Tetragonal DyBi2O4F from first principles

DyBi2O4F was modelled from DyBi2O4Cl (P4/mmm) by replacing Cl by F.

Method
The geometry is from PBE (VASP, 520 eV cutoff) under symmetry constraints. Single-point runs followed with rSCAN (VASP). Values from the machine-learned potential SevenNet-l3i5 follow a separate relaxation.

Computing times, on virtual CPUs of a shared server
Method | k-points | One run
PBE (VASP) | 10×10×5 | 3.4 min on 16 CPUs
rSCAN (VASP) | 10×10×5 | 45 min on 4 CPUs
SevenNet-l3i5 | n/a | under 1 s on 1 CPU
One run is the wall time to compute the 8-atom cell from scratch, at fixed geometry with those k-points, plus any analysis of its bands, orbitals and charges, which differs between methods.

A machine-learned potential finds that this structure, once disturbed, distorts and gains at least 30 meV per atom. Spin-orbit coupling is left out of the properties listed below, though the crystal holds Bi. PBE: Without U the 4f levels lie too near the Fermi level. rSCAN: Without U the 4f levels lie too near the Fermi level. The spins were started parallel, and another order may lie lower.

Structure
The crystal is tetragonal (P4/mmm). Its primitive cell in POSCAR format:
DyBi2O4F
1.0
3.8505 0 0
0 3.8505 0
0 0 8.6349
O F Dy Bi
4 1 1 2
Direct
0 0.5 0.1627
0.5 0 0.1627
0.5 0 0.8373
0 0.5 0.8373
0 0 0.5
0 0 0
0.5 0.5 0.7051
0.5 0.5 0.2949

Properties
Method | Band gap (eV) | Formation energy (eV/atom) | Spin moment per atom (μB) | Volume per atom (Å³)
PBE | 0.00 | −2.114 | 0.63 | 16.00
SevenNet-l3i5 | n/a | −2.203 | n/a | 16.02
rSCAN | 0.18 | n/a | 0.63 | n/a

It has no band gap in PBE, and the states at the Fermi level are mainly Dy f.

Stability
At 0 K, SevenNet-l3i5 finds it unstable against strain.